Relaxed structures: CuInO2

Films of CuInO2 with (11-20) faces were cut to different thicknesses. Each has the bulk's composition, and bare surfaces. The in-plane lattice was held at the bulk's, and all atoms relaxed.

The (11-20) surface of CuInO2 (R-3m), 6.6 Å film, relaxed in PBEsol:
16
Lattice="6.0619 0 0 -1.806 5.4389 0 0 0 17.9631" pbc="T T F"
O 3.497 1.976 6.477
O 0.759 3.463 6.477
In 3.031 0 6.71
Cu -0.903 2.719 6.652
In 2.128 2.719 7.995
Cu 0 0 8.333
O 1.697 0.612 8.251
O 2.559 4.826 8.251
Cu -0.903 2.719 9.63
O 3.462 2.107 9.713
O 0.794 3.332 9.713
In 3.031 0 9.968
Cu 0 0 11.311
In 2.128 2.719 11.254
O 1.662 0.743 11.486
O 2.594 4.696 11.486

The (11-20) surface of CuInO2 (R-3m), 8.3 Å film, relaxed in PBEsol:
20
Lattice="6.0619 0 0 -1.806 5.4389 0 0 0 19.6175" pbc="T T F"
O 3.493 1.989 6.517
O 0.763 3.45 6.517
In 3.031 0 6.632
Cu -0.903 2.719 6.659
In 2.128 2.719 8.087
O 1.694 0.603 8.19
O 2.562 4.836 8.19
Cu 0 0 8.264
In 3.031 0 9.809
O 3.423 2.143 9.809
Cu -0.903 2.719 9.809
O 0.832 3.296 9.809
Cu 0 0 11.354
O 1.694 0.603 11.428
O 2.562 4.836 11.428
In 2.128 2.719 11.531
In 3.031 0 12.985
Cu -0.903 2.719 12.959
O 3.493 1.989 13.101
O 0.763 3.45 13.101

The (11-20) surface of CuInO2 (R-3m), 9.9 Å film, relaxed in PBEsol:
24
Lattice="6.0619 0 0 -1.806 5.4389 0 0 0 21.2719" pbc="T T F"
O 3.494 1.983 6.499
O 0.762 3.456 6.499
In 3.031 0 6.671
Cu -0.903 2.719 6.661
In 2.128 2.719 8.044
O 1.696 0.603 8.225
O 2.56 4.836 8.225
Cu 0 0 8.285
Cu -0.903 2.719 9.743
O 3.432 2.141 9.761
O 0.824 3.298 9.761
In 3.031 0 9.881
In 2.128 2.719 11.391
Cu 0 0 11.529
O 1.727 0.578 11.511
O 2.529 4.861 11.511
O 3.463 2.117 13.046
Cu -0.903 2.719 12.987
O 0.793 3.322 13.046
In 3.031 0 13.228
Cu 0 0 14.611
In 2.128 2.719 14.601
O 1.665 0.737 14.772
O 2.591 4.702 14.772
